Crystal record: V3Re2WP6 (P-31m)

This crystal was modelled from VWP2 (P-3m1) by replacing 66.7% of the W by Re in an ordered pattern.

How was it computed?
We optimised the atoms and lattice with plane-wave r2SCAN in our DFT code, keeping the symmetry. We then ran RPA@r2SCAN (VASP) on the result. For comparison we relaxed it with PBEsol (our DFT code).

Computing times, on virtual CPUs of a shared Intel Xeon server
Method | k-points | One run
r2SCAN (our DFT code) | 6×6×5 | 2.9 min on 1 CPU
PBEsol (our DFT code) | 6×6×5 | 80 s on 1 CPU
r2SCAN+SOC (our DFT code) | 6×6×5 | 4.3 min on 2 CPUs
RPA@r2SCAN (VASP) | n/a | not given
PBEsol+DMFT (w2dynamics) | 8×8×6 | not given
One run is the wall time to compute the 12-atom cell from scratch, at fixed geometry with those k-points, plus any analysis of its bands, orbitals and charges, which differs between methods. The RPA's time for a cell covers about twenty starts of its program, on the primitive cell and several k-meshes, which count as one run. DMFT's k-points and times are for primitive cells, which can have fewer atoms, and one run covers its bands and all the iterations of its loop.

The formation energy's elemental references include orthorhombic P. The RPA's numerical error is about 5 meV per atom in a crystal with a clear gap and 15 in one without, or at times three times that, so it doesn't resolve smaller differences. The density of states is a broadened average over interpolated bands, and can be 20% or more from the value at the Fermi level itself.

Where are the atoms?
data_V3Re2WP6
_symmetry_space_group_name_H-M 'P-31m'
_symmetry_Int_Tables_number 162
_cell_length_a 5.488
_cell_length_b 5.488
_cell_length_c 6.256
_cell_angle_alpha 90
_cell_angle_beta 90
_cell_angle_gamma 120
loop_
_atom_site_label
_atom_site_fract_x
_atom_site_fract_y
_atom_site_fract_z
P1 0 0.3343 0.2418
V1 0.3333 0.6667 0
V2 0 0 0
Re1 0.3333 0.6667 0.5
W1 0 0 0.5

What does the calculation predict?
Formation energy (eV/atom): r2SCAN gives −0.612, PBEsol gives −0.659, RPA@r2SCAN gives −0.556
Volume per atom (Å³): r2SCAN gives 13.60, PBEsol gives 13.33
Bulk modulus (GPa): PBEsol gives 228
Density of states within 0.4 eV of E_F (states/eV per atom): r2SCAN gives 0.45, PBEsol gives 0.46

It has no band gap in r2SCAN, and the states at the Fermi level are mainly V d and Re d. Dynamical mean-field theory (PBEsol+DMFT in w2dynamics; U = 4.9 eV and J = 0.64 eV on V d; a static U of 2 eV on P p) describes the paramagnet at 600 K. Such results depend on U and J, and some true Mott insulators stay metals. The paramagnet is a Fermi liquid. It has a mass enhancement of 1.2 and no large unscreened d moment.

What is known of its stability?
At 0 K, r2SCAN finds no imaginary vibration at the zone centre, though the machine-learned potential SevenNet-l3i5 finds it unstable, with imaginary vibration at the zone centre (down to 84i cm⁻¹). Its r2SCAN energy of mixing from VWP2 and VReP2 in the P-3m1 structure is −9 meV/atom. In RPA@r2SCAN (VASP), at the r2SCAN geometry, this crystal's energy of mixing from VWP2 and VReP2 in the P-3m1 structure is −2.6 meV/atom. Between two structures, the frozen 4f shell of W or Re can add up to 5 meV per atom for each 1% by which their volumes differ.